Relaxed structures: Sc3In2N5

The amount of Ti in Sc3In2N5 was varied, by putting it in place of one Sc atom (site 1 of 2) in cells of 30 and 20 atoms. In each cell the atoms and the lattice relaxed.

Ti substituting for Sc (site 1 of 2) in Sc3In2N5 (C2/m), 11.1% Ti, spin-polarized, relaxed in PBE (VASP):
{"group": "C2/m", "cell": {"a": 10.73, "b": 9.748, "c": 7.937, "beta": 119.6}, "sites": [["In", "4i", 0.2021, 0, 0.7981], ["In", "8j", 0.2016, 0.3335, 0.7972], ["N", "2c", 0, 0, 0.5], ["N", "4h", 0, 0.3328, 0.5], ["N", "4i", 0.0943, 0.5, 0.8983], ["N", "4i", 0.1889, 0, 0.2959], ["N", "8j", 0.0914, 0.1607, 0.9041], ["N", "8j", 0.1943, 0.3334, 0.3054], ["Sc", "4g", 0, 0.3317, 0], ["Sc", "4i", 0.1002, 0.5, 0.4004], ["Sc", "8j", 0.0988, 0.1658, 0.3984], ["Ti", "2a", 0, 0, 0]]}

Ti substituting for Sc (site 1 of 2) in Sc3In2N5 (C2/m), 16.7% Ti, spin-polarized, relaxed in PBE (VASP):
{"group": "P-1", "cell": {"a": 5.607, "b": 6.49, "c": 7.213, "alpha": 103.03, "beta": 97.28, "gamma": 106.77}, "sites": [["In", "2i", 0.3937, 0.2981, 0.7975], ["In", "2i", 0.3943, 0.798, 0.7974], ["N", "2i", 0.0828, 0.4442, 0.6944], ["N", "2i", 0.083, 0.9474, 0.7039], ["N", "2i", 0.2788, 0.853, 0.0972], ["N", "2i", 0.2826, 0.3371, 0.0956], ["N", "2i", 0.5, 0.7496, 0.4978], ["Sc", "1c", 0, 0.5, 0], ["Sc", "2i", 0.1993, 0.3982, 0.398], ["Sc", "2i", 0.2, 0.9004, 0.3983], ["Ti", "1a", 0, 0, 0]]}
